Crystal record: In3As2Sb (Cm)

This crystal was built from Ga3As2Sb (Cm; itself made from GaAs by substitution) by replacing Ga by In.

Method
VASP relaxed the cell in PBE, with PBE PAW potentials (As, In_d, Sb), a 450 eV cutoff, Gaussian smearing of 0.02 eV. A copy was also relaxed with the machine-learned potential PET-OMAD-S.

Computing times, on virtual CPUs of a shared server
Method | k-points | One run
PBE (VASP) | 6×4×6 | not given
r2SCAN (GPAW) | 6×4×6 | 60 min on 8 CPUs
PET-OMAD-S | n/a | under 1 s on 1 CPU
One run is the wall time to compute the 12-atom cell from scratch, at fixed geometry with those k-points, plus any analysis of its bands, orbitals and charges, which differs between methods.

Structure
data_In3As2Sb
_symmetry_space_group_name_H-M 'Cm'
_symmetry_Int_Tables_number 8
_cell_length_a 23.271
_cell_length_b 4.488
_cell_length_c 7.767
_cell_angle_alpha 90
_cell_angle_beta 109.41
_cell_angle_gamma 90
loop_
_atom_site_label
_atom_site_fract_x
_atom_site_fract_y
_atom_site_fract_z
In1 0.0013 0 0.0125
In2 0.6652 0 0.9985
In3 0.3364 0 0.0167
In4 0.5046 0 0.4949
In5 0.162 0 0.4955
In6 0.8303 0 0.4809
As1 0.6257 0 0.6257
As2 0.1248 0 0.1251
As3 0.79 0 0.1178
As4 0.4601 0 0.1301
Sb1 0.2906 0 0.6277
Sb2 0.959 0 0.6247

Properties
Property | PBE | PET-OMAD-S
Formation energy (eV/atom) | −0.182 | −0.139
Volume per atom (Å³) | 31.88 | 30.31
Bulk modulus (GPa) | n/a | 48

It has no band gap in PBE.

Stability
At 0 K, PET-OMAD-S finds no imaginary vibration in a supercell of 24 atoms.